Relaxed structures: InAs

Films of InAs with (11-20) faces were cut to different thicknesses. Each has the bulk's composition, and bare surfaces. The in-plane lattice was held at the bulk's, and all atoms relaxed.

The (11-20) surface of InAs (P63mc), 4.3 Å film, relaxed in LDA (GPAW):
8
Lattice="6.977 0 0 0 7.3482 0 0 0 15.129" pbc="T T F"
As 4.491 1.131 6.24
As 1.003 6.217 6.24
In 6.847 0.948 7.252
In 3.358 6.4 7.252
In 3.358 2.726 7.877
In 6.847 4.622 7.877
As 1.003 2.543 8.889
As 4.491 4.805 8.889

The (11-20) surface of InAs (P63mc), 6.4 Å film, relaxed in LDA (GPAW):
12
Lattice="6.977 0 0 0 7.3482 0 0 0 17.258" pbc="T T F"
As 4.381 1.402 6.27
As 0.892 5.946 6.27
In 6.813 0.856 6.902
In 3.325 6.493 6.902
In 3.657 2.346 8.629
As 0.991 2.466 8.629
As 4.479 4.883 8.629
In 0.169 5.002 8.629
In 6.813 0.856 10.356
In 3.325 6.493 10.356
As 4.381 1.402 10.988
As 0.892 5.946 10.988

The (11-20) surface of InAs (P63mc), 8.5 Å film, relaxed in LDA (GPAW):
16
Lattice="6.977 0 0 0 7.3482 0 0 0 19.387" pbc="T T F"
As 4.373 1.349 6.267
As 0.885 5.999 6.267
In 6.769 0.842 7.033
In 3.28 6.506 7.033
In 3.595 2.396 8.525
In 0.106 4.952 8.525
As 0.961 2.47 8.665
As 4.45 4.878 8.665
As 4.45 1.204 10.722
As 0.961 6.144 10.722
In 0.106 1.278 10.862
In 3.595 6.071 10.862
In 3.28 2.832 12.354
In 6.769 4.516 12.354
As 0.885 2.325 13.12
As 4.373 5.023 13.12
